Relaxed structures: SrHfO3

In SrHfO3, every Hf atom was replaced by Ti or Zr. Each began in the structure of SrHfO3, and the atoms and the lattice relaxed within its symmetry.

SrHfO3 (Cmcm), relaxed in PBE:
{"group": "Cmcm", "cell": {"a": 8.194, "b": 8.278, "c": 8.248}, "sites": [["Hf", "8d", 0.25, 0.25, 0], ["O", "8e", 0.2121, 0.5, 0], ["O", "8f", 0, 0.2148, 0.0432], ["O", "8g", 0.2052, 0.2453, 0.75], ["Sr", "4c", 0, 0.0106, 0.75], ["Sr", "4c", 0, 0.494, 0.25]]}

SrZrO3 (Cmcm), unstable to distortion according to a learned potential, relaxed in PBE:
{"group": "Cmcm", "cell": {"a": 8.227, "b": 8.31, "c": 8.289}, "sites": [["O", "8e", 0.2084, 0.5, 0], ["O", "8f", 0, 0.2115, 0.0443], ["O", "8g", 0.2035, 0.2449, 0.75], ["Sr", "4c", 0, 0.0117, 0.75], ["Sr", "4c", 0, 0.4944, 0.25], ["Zr", "8d", 0.25, 0.25, 0]]}

SrTiO3 (Cmcm), held on the lattice of SrHfO3, relaxed in PBE:
{"group": "Cmcm", "cell": {"a": 8.194, "b": 8.278, "c": 8.248}, "sites": [["O", "8e", 0.2498, 0.5, 0], ["O", "8f", 0, 0.2498, 0.0017], ["O", "8g", 0.2482, 0.25, 0.75], ["Sr", "4c", 0, 0, 0.25], ["Sr", "4c", 0, 0.4998, 0.75], ["Ti", "8d", 0.25, 0.25, 0]]}
